Computed properties of Re2CuGa (P4/mmm)

Re2CuGa was built from Re2AgAl (P4/mmm; itself made from MnZn by substitution) by replacing Al by Ga, then replacing Ag by Cu.

How was it computed?
VASP relaxed the cell in r2SCAN, with PBE PAW potentials (Cu, Ga_d, Re), a 500 eV cutoff, Gaussian smearing of 0.1 eV. A copy was also relaxed with the machine-learned potential PET-OMat-S.

Computing times, on virtual CPUs of a shared server
Method | k-points | One run
r2SCAN (VASP) | 12×12×5 | 4.3 min on 1 CPU
PET-OMat-S | n/a | under 1 s on 1 CPU
One run is the wall time to compute the 4-atom cell from scratch, at fixed geometry with those k-points, plus any analysis of its bands, orbitals and charges, which differs between methods.

A machine-learned potential finds that this structure, once disturbed, distorts and gains at least 207 meV per atom. The density of states is a broadened average over interpolated bands, and can be 20% or more from the value at the Fermi level itself. The Fermi velocity is from interpolated bands, which at times puts it 10 to 20% too low.

Where are the atoms?
The crystal is tetragonal (P4/mmm). Its primitive cell in JSON:
{"lattice_angstrom": [[2.966, 0.0, 0.0], [0.0, 2.966, 0.0], [0.0, 0.0, 6.1448]], "species": ["Ga", "Cu", "Re", "Re"], "fractional": [[0.5, 0.5, 0.5], [0.5, 0.5, 0.0], [0.0, 0.0, 0.7594], [0.0, 0.0, 0.2406]]}

What does the calculation predict?
Property | r2SCAN | PET-OMat-S
Formation energy (eV/atom) | 0.441 | 0.448
Volume per atom (Å³) | 13.51 | 13.88
Bulk modulus (GPa) | n/a | 229
Density of states at E_F (states/eV per atom) | 0.69 | n/a
Mean Fermi velocity (10⁵ m/s) | 5.0 | n/a

It has no band gap in r2SCAN, and the states at the Fermi level are mainly Re d.

What is known of its stability?
At 0 K, PET-OMat-S finds it unstable, with imaginary vibration in a supercell of 16 atoms (down to 93i cm⁻¹). In r2SCAN it is unstable against its elements.